Relaxed structures: ZrWAlC

In ZrWAlC, one Zr atom in 8 was replaced by Nb or Ta. All runs used one cell of 32 atoms, in which the atoms and the lattice relaxed.

ZrWAlC (P-6m2), relaxed in r2SCAN (VASP):
{"group": "P-6m2", "cell": {"a": 3.149, "c": 13.956}, "sites": [["Al", "1d", "1/3", "2/3", 0.5], ["Al", "1e", "2/3", "1/3", 0], ["C", "2g", 0, 0, 0.2684], ["W", "2i", "2/3", "1/3", 0.3494], ["Zr", "2h", "1/3", "2/3", 0.1719]]}

Nb substituting for Zr in ZrWAlC (P-6m2), 1 in 8, relaxed in r2SCAN (VASP):
{"group": "P3m1", "cell": {"a": 6.28, "c": 13.889}, "sites": [["Al", "1a", 0, 0, 0.5005], ["Al", "1c", "2/3", "1/3", 0.0005], ["Al", "3d", 0.0005, 0.5002, 0.5008], ["Al", "3d", 0.1582, 0.3164, 0.9969], ["C", "1b", "1/3", "2/3", 0.267], ["C", "1b", "1/3", "2/3", 0.7336], ["C", "3d", 0.332, 0.166, 0.7338], ["C", "3d", 0.3348, 0.1674, 0.2676], ["Nb", "1a", 0, 0, 0.8237], ["W", "1c", "2/3", "1/3", 0.3491], ["W", "1c", "2/3", "1/3", 0.6527], ["W", "3d", 0.167, 0.334, 0.6522], ["W", "3d", 0.1674, 0.3347, 0.3489], ["Zr", "1a", 0, 0, 0.1723], ["Zr", "3d", 0.0002, 0.5001, 0.1693], ["Zr", "3d", 0.0006, 0.5003, 0.8307]]}

Nb substituting for Zr in ZrWAlC (P-6m2), 1 in 8, relaxed in PBEsol (VASP):
{"group": "P3m1", "cell": {"a": 6.245, "c": 13.842}, "sites": [["Al", "1a", 0, 0, 0.5005], ["Al", "1c", "2/3", "1/3", 0.0006], ["Al", "3d", 0.0001, 0.5001, 0.5008], ["Al", "3d", 0.1594, 0.3188, 0.997], ["C", "1b", "1/3", "2/3", 0.2664], ["C", "1b", "1/3", "2/3", 0.7341], ["C", "3d", 0.3319, 0.1659, 0.7344], ["C", "3d", 0.3345, 0.1672, 0.267], ["Nb", "1a", 0, 0, 0.8235], ["W", "1c", "2/3", "1/3", 0.3484], ["W", "1c", "2/3", "1/3", 0.6533], ["W", "3d", 0.167, 0.334, 0.6528], ["W", "3d", 0.1671, 0.3343, 0.3483], ["Zr", "1a", 0, 0, 0.1721], ["Zr", "3d", 0.0002, 0.5001, 0.1698], ["Zr", "3d", 0.0006, 0.5003, 0.8303]]}

Ta substituting for Zr in ZrWAlC (P-6m2), 1 in 8, relaxed in r2SCAN (VASP):
{"group": "P3m1", "cell": {"a": 6.279, "c": 13.879}, "sites": [["Al", "1a", 0, 0, 0.5005], ["Al", "1c", "2/3", "1/3", 0.0004], ["Al", "3d", 0.1574, 0.3147, 0.9967], ["Al", "3d", 0.5007, 0.0014, 0.5008], ["C", "1b", "1/3", "2/3", 0.2668], ["C", "1b", "1/3", "2/3", 0.7336], ["C", "3d", 0.3301, 0.165, 0.7344], ["C", "3d", 0.3347, 0.1673, 0.2674], ["Ta", "1a", 0, 0, 0.823], ["W", "1c", "2/3", "1/3", 0.3486], ["W", "1c", "2/3", "1/3", 0.654], ["W", "3d", 0.1673, 0.3346, 0.652], ["W", "3d", 0.1674, 0.3348, 0.349], ["Zr", "1a", 0, 0, 0.1721], ["Zr", "3d", 0.0002, 0.5001, 0.1689], ["Zr", "3d", 0.0008, 0.5004, 0.8311]]}

Ta substituting for Zr in ZrWAlC (P-6m2), 1 in 8, relaxed in PBEsol (VASP):
{"group": "P3m1", "cell": {"a": 6.244, "c": 13.833}, "sites": [["Al", "1a", 0, 0, 0.5005], ["Al", "1c", "2/3", "1/3", 0.0006], ["Al", "3d", 0.1588, 0.3176, 0.9968], ["Al", "3d", 0.5005, 0.001, 0.5008], ["C", "1b", "1/3", "2/3", 0.2663], ["C", "1b", "1/3", "2/3", 0.7341], ["C", "3d", 0.3304, 0.1652, 0.7349], ["C", "3d", 0.3344, 0.1672, 0.2668], ["Ta", "1a", 0, 0, 0.8233], ["W", "1c", "2/3", "1/3", 0.3481], ["W", "1c", "2/3", "1/3", 0.6543], ["W", "3d", 0.1672, 0.3343, 0.3483], ["W", "3d", 0.1672, 0.3345, 0.6526], ["Zr", "1a", 0, 0, 0.1719], ["Zr", "3d", 0.0002, 0.5001, 0.1695], ["Zr", "3d", 0.0008, 0.5004, 0.8306]]}
